Relaxed structures: ZrS

A uniaxial stress strained ZrS along [100]. Positive strain is tensile. The atoms and the rest of the lattice relaxed, so that the only stress is the imposed one.

ZrS (P4/nmm), relaxed in r2SCAN (VASP):
{"group": "P4/nmm", "origin": 2, "cell": {"a": 3.599, "c": 5.56}, "sites": [["S", "2c", 0.25, 0.25, 0.2988], ["Zr", "2c", 0.25, 0.25, 0.815]]}

ZrS (P4/nmm), relaxed in vdW-DF3-opt1 (Quantum ESPRESSO):
{"group": "P4/nmm", "origin": 2, "cell": {"a": 3.591, "c": 5.457}, "sites": [["S", "2c", 0.25, 0.25, 0.299], ["Zr", "2c", 0.25, 0.25, 0.8104]]}

ZrS (P4/nmm), -2% uniaxial strain along [100], relaxed in r2SCAN (VASP):
{"group": "Pmmn", "origin": 2, "cell": {"a": 3.526, "b": 3.647, "c": 5.584}, "sites": [["S", "2b", 0.25, 0.75, 0.7004], ["Zr", "2b", 0.25, 0.75, 0.1837]]}

ZrS (P4/nmm), -2% uniaxial strain along [100], relaxed in PBEsol (VASP):
{"group": "Pmmn", "origin": 2, "cell": {"a": 3.503, "b": 3.628, "c": 5.426}, "sites": [["S", "2b", 0.25, 0.75, 0.7015], ["Zr", "2b", 0.25, 0.75, 0.1905]]}

ZrS (P4/nmm), -2% uniaxial strain along [100], relaxed in vdW-DF3-opt1 (Quantum ESPRESSO):
{"group": "Pmmn", "origin": 2, "cell": {"a": 3.519, "b": 3.644, "c": 5.468}, "sites": [["S", "2b", 0.25, 0.75, 0.7004], ["Zr", "2b", 0.25, 0.75, 0.189]]}

ZrS (P4/nmm), -1% uniaxial strain along [100], relaxed in r2SCAN (VASP):
{"group": "Pmmn", "origin": 2, "cell": {"a": 3.562, "b": 3.624, "c": 5.571}, "sites": [["S", "2b", 0.25, 0.75, 0.7009], ["Zr", "2b", 0.25, 0.75, 0.1844]]}

ZrS (P4/nmm), -1% uniaxial strain along [100], relaxed in PBEsol (VASP):
{"group": "Pmmn", "origin": 2, "cell": {"a": 3.539, "b": 3.602, "c": 5.42}, "sites": [["S", "2b", 0.25, 0.75, 0.7017], ["Zr", "2b", 0.25, 0.75, 0.1908]]}

ZrS (P4/nmm), -1% uniaxial strain along [100], relaxed in vdW-DF3-opt1 (Quantum ESPRESSO):
{"group": "Pmmn", "origin": 2, "cell": {"a": 3.555, "b": 3.618, "c": 5.462}, "sites": [["S", "2b", 0.25, 0.75, 0.7007], ["Zr", "2b", 0.25, 0.75, 0.1894]]}

ZrS (P4/nmm), +1% uniaxial strain along [100], relaxed in r2SCAN (VASP):
{"group": "Pmmn", "origin": 2, "cell": {"a": 3.573, "b": 3.634, "c": 5.555}, "sites": [["S", "2b", 0.25, 0.75, 0.7015], ["Zr", "2b", 0.25, 0.75, 0.1853]]}

ZrS (P4/nmm), +1% uniaxial strain along [100], relaxed in PBEsol (VASP):
{"group": "Pmmn", "origin": 2, "cell": {"a": 3.548, "b": 3.611, "c": 5.412}, "sites": [["S", "2b", 0.25, 0.75, 0.7023], ["Zr", "2b", 0.25, 0.75, 0.1913]]}

ZrS (P4/nmm), +1% uniaxial strain along [100], relaxed in vdW-DF3-opt1 (Quantum ESPRESSO):
{"group": "Pmmn", "origin": 2, "cell": {"a": 3.564, "b": 3.627, "c": 5.453}, "sites": [["S", "2b", 0.25, 0.75, 0.7014], ["Zr", "2b", 0.25, 0.75, 0.1899]]}

ZrS (P4/nmm), +2% uniaxial strain along [100], relaxed in r2SCAN (VASP):
{"group": "Pmmn", "origin": 2, "cell": {"a": 3.548, "b": 3.67, "c": 5.551}, "sites": [["S", "2b", 0.25, 0.75, 0.7018], ["Zr", "2b", 0.25, 0.75, 0.1856]]}

ZrS (P4/nmm), +2% uniaxial strain along [100], relaxed in PBEsol (VASP):
{"group": "Pmmn", "origin": 2, "cell": {"a": 3.523, "b": 3.646, "c": 5.408}, "sites": [["S", "2b", 0.25, 0.75, 0.7028], ["Zr", "2b", 0.25, 0.75, 0.1917]]}

ZrS (P4/nmm), +2% uniaxial strain along [100], relaxed in vdW-DF3-opt1 (Quantum ESPRESSO):
{"group": "Pmmn", "origin": 2, "cell": {"a": 3.539, "b": 3.663, "c": 5.45}, "sites": [["S", "2b", 0.25, 0.75, 0.7018], ["Zr", "2b", 0.25, 0.75, 0.1903]]}

ZrS (P4/nmm), +2% uniaxial strain along [100], relaxed in LDA (Quantum ESPRESSO):
{"group": "Pmmn", "origin": 2, "cell": {"a": 3.508, "b": 3.627, "c": 5.348}, "sites": [["S", "2b", 0.25, 0.75, 0.7044], ["Zr", "2b", 0.25, 0.75, 0.1937]]}

ZrS (P4/nmm), +2% uniaxial strain along [100], other dimensions held, relaxed in r2SCAN (VASP):
{"group": "Pmmn", "origin": 2, "cell": {"a": 3.598, "b": 3.67, "c": 5.562}, "sites": [["S", "2b", 0.25, 0.75, 0.7034], ["Zr", "2b", 0.25, 0.75, 0.186]]}

ZrS (P4/nmm), +2% uniaxial strain along [100], other dimensions held, relaxed in PBEsol (VASP):
{"group": "Pmmn", "origin": 2, "cell": {"a": 3.575, "b": 3.646, "c": 5.416}, "sites": [["S", "2b", 0.25, 0.75, 0.7043], ["Zr", "2b", 0.25, 0.75, 0.1923]]}

ZrS (P4/nmm), +2% uniaxial strain along [100], other dimensions held, relaxed in vdW-DF3-opt1 (Quantum ESPRESSO):
{"group": "Pmmn", "origin": 2, "cell": {"a": 3.591, "b": 3.663, "c": 5.458}, "sites": [["S", "2b", 0.25, 0.75, 0.7033], ["Zr", "2b", 0.25, 0.75, 0.1909]]}
